Relaxed structures from a DFT study of Cu on Al's site in AlAs (F-43m)

They can include metastable forms and reference structures, such as a clean host or a free molecule. Learned potentials proposed many of the starting structures, and made any amorphous part.

A periodic cell (Al26As27Cu, charge -1, net moment 1 μB), relaxed in DD-RSH-CAM:
54
Lattice="-8.5181 0 8.5181 0 8.5181 8.5181 -8.5181 8.5181 0" pbc="T T T"
As -7.095 7.104 4.248
As -9.934 9.946 4.242
As -4.257 4.263 4.256
Al -5.68 5.685 5.679
Al -8.516 8.522 5.667
Al -11.36 11.345 5.677
As -7.097 4.263 7.096
As -9.938 7.106 7.095
As -4.247 7.102 7.093
As -12.795 9.944 7.103
As -7.091 9.944 7.092
As -9.942 12.774 7.092
Al -8.518 5.675 8.519
Cu -17.031 8.52 8.521
Al -11.368 8.519 8.519
Al -5.664 8.521 8.514
Al -14.21 11.359 8.549
Al -8.518 11.357 8.517
Al -11.34 14.206 8.534
As -9.941 4.259 9.939
As -12.79 7.106 9.94
As -7.094 7.106 9.937
As -9.944 9.943 9.943
As -4.242 9.945 9.934
As -15.61 9.96 9.947
As -12.77 12.787 9.93
As -7.094 12.774 9.939
As -9.916 15.605 9.919
Al -14.213 8.552 11.342
Al -17.005 11.36 11.346
Al -8.533 14.204 11.343
Al -11.33 17.008 11.331
Al -11.355 5.688 11.351
Al -8.52 8.518 11.367
Al -5.677 11.346 11.357
Al -11.366 11.363 11.368
Al -14.191 14.192 11.361
As -9.943 7.104 12.787
As -12.774 9.926 12.777
As -7.102 9.943 12.79
As -15.621 12.786 12.783
As -9.929 12.787 12.772
As -12.776 15.63 12.776
Al -11.339 8.552 14.214
Al -14.183 11.361 14.186
Al -8.546 11.358 14.209
Al -17.021 14.205 14.208
Al -11.362 14.191 14.192
Al -14.223 17.007 14.221
As -9.938 9.956 15.608
As -12.782 12.786 15.624
As -15.638 15.605 15.631
Al -11.341 11.355 17.003
Al -14.212 14.207 17.017

A periodic cell (Al26As27Cu, net moment 2 μB), relaxed in DD-RSH-CAM:
54
Lattice="-8.5181 0 8.5181 0 8.5181 8.5181 -8.5181 8.5181 0" pbc="T T T"
Al -2.831 0.043 2.832
Al -8.521 5.694 2.847
Al -2.827 5.657 2.831
Al -5.661 8.511 2.856
As -4.258 4.253 4.26
As -7.092 7.094 4.276
As -9.93 9.943 4.273
Al -5.687 0.043 5.686
Al -11.354 5.681 5.683
Al -5.688 5.657 5.69
Al -8.512 8.514 5.687
Al -2.855 8.516 5.662
Al -11.347 11.373 5.688
As -7.107 4.23 7.106
As -9.934 7.097 7.103
As -4.273 7.095 7.092
As -12.763 9.944 7.105
As -7.095 9.948 7.096
As -9.93 12.795 7.106
Cu -8.519 0.093 8.518
Al -14.191 5.694 8.517
Al -8.518 5.663 8.518
Al -2.843 5.696 8.522
Al -11.35 8.514 8.524
Al -5.683 8.515 8.514
Al -14.206 11.334 8.544
Al -8.517 11.362 8.519
As -9.929 4.231 9.929
As -12.76 7.093 9.945
As -7.103 7.097 9.933
As -9.94 9.948 9.94
As -4.271 9.946 9.931
As -12.782 12.777 9.935
As -7.105 12.794 9.932
As -15.585 9.895 9.97
As -9.948 15.607 9.954
Al -17.009 11.335 11.348
Al -5.687 11.372 11.35
Al -5.68 5.685 11.355
Al -8.523 8.515 11.352
Al -11.361 11.363 11.364
As -9.943 7.096 12.763
As -12.778 9.938 12.776
As -7.106 9.946 12.764
As -15.617 12.778 12.771
As -9.935 12.78 12.781
As -12.775 15.627 12.779
Al -8.512 5.696 14.192
Al -8.547 11.337 14.205
Al -14.19 11.364 14.193
As -9.973 9.906 15.579
As -12.772 12.781 15.621
As -15.602 15.607 15.605
Al -11.348 11.337 17.008

A periodic cell (Al26As27Cu, charge +2), relaxed in DD-RSH-CAM:
54
Lattice="-8.5181 0 8.5181 0 8.5181 8.5181 -8.5181 8.5181 0" pbc="T T T"
Al -5.69 2.877 2.826
Al -2.822 5.626 2.825
Al -8.532 11.323 2.844
Al -2.863 0.097 2.861
Al -8.48 5.716 2.859
Al -5.61 8.469 2.906
As -4.261 4.251 4.261
As -7.079 7.091 4.302
As -9.931 9.938 4.302
Al -2.887 8.489 5.629
Al -5.66 0.098 5.653
Al -2.826 2.876 5.689
Al -5.695 5.629 5.697
Al -11.343 5.69 5.693
Al -8.508 8.51 5.705
Al -5.692 11.366 5.694
As -7.124 4.203 7.113
As -9.928 7.09 7.11
As -4.305 7.098 7.077
As -12.736 9.939 7.102
As -7.105 9.952 7.105
As -9.926 12.806 7.109
Cu -8.513 0.123 8.523
Al -8.516 5.66 8.517
Al -2.847 5.73 8.463
Al -11.333 8.513 8.528
Al -5.704 8.513 8.511
Al -14.197 11.319 8.495
Al -2.837 11.318 8.521
Al -8.515 11.376 8.521
Al -14.182 5.718 8.562
As -9.916 4.207 9.915
As -7.113 7.092 9.927
As -4.298 9.941 9.928
As -9.931 9.952 9.93
As -12.777 12.779 9.941
As -7.108 12.81 9.93
As -12.73 7.088 9.956
As -15.544 9.827 10.02
As -9.958 15.642 9.972
Al -5.696 5.694 11.339
Al -8.525 8.516 11.335
Al -11.343 11.364 11.344
As -9.958 7.096 12.731
As -7.106 9.947 12.737
As -12.775 9.977 12.78
As -15.611 12.782 12.779
As -9.946 12.78 12.773
As -12.778 15.598 12.776
Al -8.565 5.726 14.184
Al -8.528 11.319 14.194
As -9.987 9.825 15.561
As -12.775 12.777 15.61
As -15.585 15.64 15.592

A periodic cell (Al26As27Cu, charge +1, net moment 1 μB), relaxed in DD-RSH-CAM:
54
Lattice="-8.5181 0 8.5181 0 8.5181 8.5181 -8.5181 8.5181 0" pbc="T T T"
Al -5.677 5.705 0.026
Al -2.838 0.075 2.834
Al -5.681 2.849 2.835
Al -8.496 5.702 2.847
Al -2.831 5.66 2.83
Al -5.653 8.52 2.867
As -4.263 4.255 4.255
As -7.083 7.096 4.276
As -9.923 9.947 4.272
Al -5.688 0.076 5.676
Al -2.841 2.855 5.676
Al -11.351 5.696 5.686
Al -5.687 5.66 5.688
Al -8.508 8.517 5.686
As -7.116 4.229 7.099
As -9.932 7.104 7.105
As -4.276 7.105 7.079
As -12.765 9.947 7.111
As -7.1 9.951 7.096
As -9.94 12.781 7.094
Cu -8.521 0.072 8.515
Al -5.699 2.825 8.526
Al -8.521 5.669 8.514
Al -2.842 5.71 8.485
Al -11.352 8.518 8.527
Al -5.688 8.52 8.506
Al -8.518 11.369 8.517
As -9.934 4.229 9.922
As -7.112 7.105 9.924
As -4.269 9.95 9.912
As -9.941 9.951 9.934
As -12.781 12.786 9.937
As -7.098 12.782 9.939
As -9.931 15.624 9.943
As -12.76 7.097 9.952
As -15.602 9.848 9.958
Al -5.691 5.699 11.343
Al -8.531 8.521 11.347
Al -17.022 11.346 11.342
Al -11.358 11.372 11.353
As -9.958 7.104 12.758
As -12.782 9.963 12.772
As -7.125 9.953 12.763
As -15.613 12.788 12.775
As -9.947 12.792 12.77
As -12.781 15.618 12.775
Al -8.548 5.708 14.188
Al -11.381 8.54 14.171
Al -8.563 11.346 14.208
Al -14.199 11.372 14.198
As -9.947 9.851 15.599
As -12.782 12.792 15.61
As -15.617 15.625 15.618
Al -11.341 11.344 16.997
